Relaxed structures: HfMn3CuZn

In HfMn3CuZn, every Mn atom was replaced by Li, Ni, Pd or Ag. Each began in the structure of HfMn3CuZn, and the atoms and the lattice relaxed within its symmetry.

HfMn3CuZn (R3m), relaxed in N12 (VASP):
{"group": "R3m", "cell": {"a": 4.628, "c": 12.435}, "sites": [["Cu", "3a", 0, 0, 0.624], ["Hf", "3a", 0, 0, 0.0039], ["Mn", "9b", 0.1683, 0.3365, 0.4596], ["Zn", "3a", 0, 0, 0.2432]]}

HfMn3CuZn (R3m), relaxed in HSE03+SOC (our DFT code):
{"group": "R3m", "cell": {"a": 4.642, "c": 12.592}, "sites": [["Cu", "3a", 0, 0, 0.6243], ["Hf", "3a", 0, 0, 0.0038], ["Mn", "9b", 0.1704, 0.3408, 0.4604], ["Zn", "3a", 0, 0, 0.2407]]}

HfLi3CuZn (R3m), relaxed in PBEsol (our DFT code):
{"group": "R3m", "cell": {"a": 4.765, "c": 12.978}, "sites": [["Cu", "3a", 0, 0, 0.6305], ["Hf", "3a", 0, 0, 0.9893], ["Li", "9b", 0.0055, 0.5027, 0.1282], ["Zn", "3a", 0, 0, 0.2456]]}

HfLi3CuZn (R3m), relaxed in N12 (VASP):
{"group": "R3m", "cell": {"a": 4.801, "c": 13.057}, "sites": [["Cu", "3a", 0, 0, 0.6307], ["Hf", "3a", 0, 0, 0.9904], ["Li", "9b", 0.0049, 0.5025, 0.1277], ["Zn", "3a", 0, 0, 0.2458]]}

HfLi3CuZn (R3m), relaxed in HSE06 (our DFT code):
{"group": "R3m", "cell": {"a": 4.844, "c": 13.133}, "sites": [["Cu", "3a", 0, 0, 0.6309], ["Hf", "3a", 0, 0, 0.9899], ["Li", "9b", 0.0054, 0.5027, 0.1282], ["Zn", "3a", 0, 0, 0.2444]]}

HfLi3CuZn (R3m), relaxed in HSE03+SOC (our DFT code):
{"group": "R3m", "cell": {"a": 4.851, "c": 13.126}, "sites": [["Cu", "3a", 0, 0, 0.6309], ["Hf", "3a", 0, 0, 0.9899], ["Li", "9b", 0.0053, 0.5026, 0.1282], ["Zn", "3a", 0, 0, 0.2446]]}

HfCuNi3Zn (R3m), relaxed in PBEsol (our DFT code):
{"group": "R3m", "cell": {"a": 4.771, "c": 11.462}, "sites": [["Cu", "3a", 0, 0, 0.3764], ["Hf", "3a", 0, 0, 0.997], ["Ni", "9b", 0.1675, 0.3349, 0.2093], ["Zn", "3a", 0, 0, 0.7488]]}

HfCuNi3Zn (R3m), relaxed in N12 (VASP):
{"group": "R3m", "cell": {"a": 4.78, "c": 11.484}, "sites": [["Cu", "3a", 0, 0, 0.3764], ["Hf", "3a", 0, 0, 0.997], ["Ni", "9b", 0.1672, 0.3345, 0.2093], ["Zn", "3a", 0, 0, 0.7487]]}

HfCuNi3Zn (R3m), relaxed in HSE06 (our DFT code):
{"group": "R3m", "cell": {"a": 4.815, "c": 11.527}, "sites": [["Cu", "3a", 0, 0, 0.377], ["Hf", "3a", 0, 0, 0.9954], ["Ni", "9b", 0.1673, 0.3346, 0.2097], ["Zn", "3a", 0, 0, 0.7485]]}

HfCuNi3Zn (R3m), relaxed in HSE03+SOC (our DFT code):
{"group": "R3m", "cell": {"a": 4.817, "c": 11.535}, "sites": [["Cu", "3a", 0, 0, 0.377], ["Hf", "3a", 0, 0, 0.9956], ["Ni", "9b", 0.1673, 0.3345, 0.2096], ["Zn", "3a", 0, 0, 0.7485]]}

HfCuPd3Zn (R3m), unstable to distortion according to a learned potential, relaxed in PBEsol (our DFT code):
{"group": "R3m", "cell": {"a": 5.221, "c": 11.679}, "sites": [["Cu", "3a", 0, 0, 0.3772], ["Hf", "3a", 0, 0, 0.9967], ["Pd", "9b", 0.167, 0.334, 0.2105], ["Zn", "3a", 0, 0, 0.7447]]}

HfCuPd3Zn (R3m), unstable to distortion according to a learned potential, relaxed in N12 (VASP):
{"group": "R3m", "cell": {"a": 5.236, "c": 11.716}, "sites": [["Cu", "3a", 0, 0, 0.3773], ["Hf", "3a", 0, 0, 0.9967], ["Pd", "9b", 0.1668, 0.3337, 0.2107], ["Zn", "3a", 0, 0, 0.7438]]}

HfCuPd3Zn (R3m), unstable to distortion according to a learned potential, relaxed in HSE06 (our DFT code):
{"group": "R3m", "cell": {"a": 5.28, "c": 11.742}, "sites": [["Cu", "3a", 0, 0, 0.3775], ["Hf", "3a", 0, 0, 0.9967], ["Pd", "9b", 0.1668, 0.3337, 0.2107], ["Zn", "3a", 0, 0, 0.7439]]}

HfCuPd3Zn (R3m), unstable to distortion according to a learned potential, relaxed in HSE03+SOC (our DFT code):
{"group": "R3m", "cell": {"a": 5.282, "c": 11.75}, "sites": [["Cu", "3a", 0, 0, 0.3774], ["Hf", "3a", 0, 0, 0.9968], ["Pd", "9b", 0.1668, 0.3336, 0.2106], ["Zn", "3a", 0, 0, 0.744]]}

HfCuAg3Zn (R3m), unstable to distortion according to a learned potential, relaxed in PBEsol (our DFT code):
{"group": "R3m", "cell": {"a": 5.287, "c": 12.274}, "sites": [["Ag", "9b", 0.167, 0.334, 0.2088], ["Cu", "3a", 0, 0, 0.3751], ["Hf", "3a", 0, 0, 0.0009], ["Zn", "3a", 0, 0, 0.7476]]}

HfCuAg3Zn (R3m), unstable to distortion according to a learned potential, relaxed in N12 (VASP):
{"group": "R3m", "cell": {"a": 5.316, "c": 12.344}, "sites": [["Ag", "9b", 0.1669, 0.3338, 0.2089], ["Cu", "3a", 0, 0, 0.3751], ["Hf", "3a", 0, 0, 0.0012], ["Zn", "3a", 0, 0, 0.747]]}

HfCuAg3Zn (R3m), unstable to distortion according to a learned potential, relaxed in HSE06 (our DFT code):
{"group": "R3m", "cell": {"a": 5.36, "c": 12.463}, "sites": [["Ag", "9b", 0.167, 0.334, 0.2087], ["Cu", "3a", 0, 0, 0.375], ["Hf", "3a", 0, 0, 0.001], ["Zn", "3a", 0, 0, 0.7479]]}

HfCuAg3Zn (R3m), unstable to distortion according to a learned potential, relaxed in HSE03+SOC (our DFT code):
{"group": "R3m", "cell": {"a": 5.364, "c": 12.465}, "sites": [["Ag", "9b", 0.167, 0.334, 0.2088], ["Cu", "3a", 0, 0, 0.375], ["Hf", "3a", 0, 0, 0.0009], ["Zn", "3a", 0, 0, 0.7478]]}

HfCuPd3Zn (R3m), held on the lattice of HfMn3CuZn, relaxed in r2SCAN (our DFT code):
{"group": "R3m", "cell": {"a": 4.649, "c": 12.438}, "sites": [["Cu", "3a", 0, 0, 0.6261], ["Hf", "3a", 0, 0, 0.9961], ["Pd", "9b", 0.0011, 0.5005, 0.1266], ["Zn", "3a", 0, 0, 0.248]]}

HfCuPd3Zn (R3m), held on the lattice of HfMn3CuZn, relaxed in PBEsol (our DFT code):
{"group": "R3m", "cell": {"a": 4.634, "c": 12.33}, "sites": [["Cu", "3a", 0, 0, 0.6261], ["Hf", "3a", 0, 0, 0.9965], ["Pd", "9b", 0.001, 0.5005, 0.1265], ["Zn", "3a", 0, 0, 0.2478]]}

HfCuPd3Zn (R3m), held on the lattice of HfMn3CuZn, relaxed in N12 (VASP):
{"group": "R3m", "cell": {"a": 4.628, "c": 12.435}, "sites": [["Cu", "3a", 0, 0, 0.6261], ["Hf", "3a", 0, 0, 0.9971], ["Pd", "9b", 0.0009, 0.5005, 0.1265], ["Zn", "3a", 0, 0, 0.2473]]}

HfCuPd3Zn (R3m), held on the lattice of HfMn3CuZn, relaxed in HSE06 (our DFT code):
{"group": "R3m", "cell": {"a": 4.635, "c": 12.601}, "sites": [["Cu", "3a", 0, 0, 0.6263], ["Hf", "3a", 0, 0, 0.997], ["Pd", "9b", 0.001, 0.5005, 0.1268], ["Zn", "3a", 0, 0, 0.2464]]}

HfCuPd3Zn (R3m), held on the lattice of HfMn3CuZn, relaxed in HSE03+SOC (our DFT code):
{"group": "R3m", "cell": {"a": 4.642, "c": 12.591}, "sites": [["Cu", "3a", 0, 0, 0.6262], ["Hf", "3a", 0, 0, 0.9971], ["Pd", "9b", 0.001, 0.5005, 0.1267], ["Zn", "3a", 0, 0, 0.2466]]}
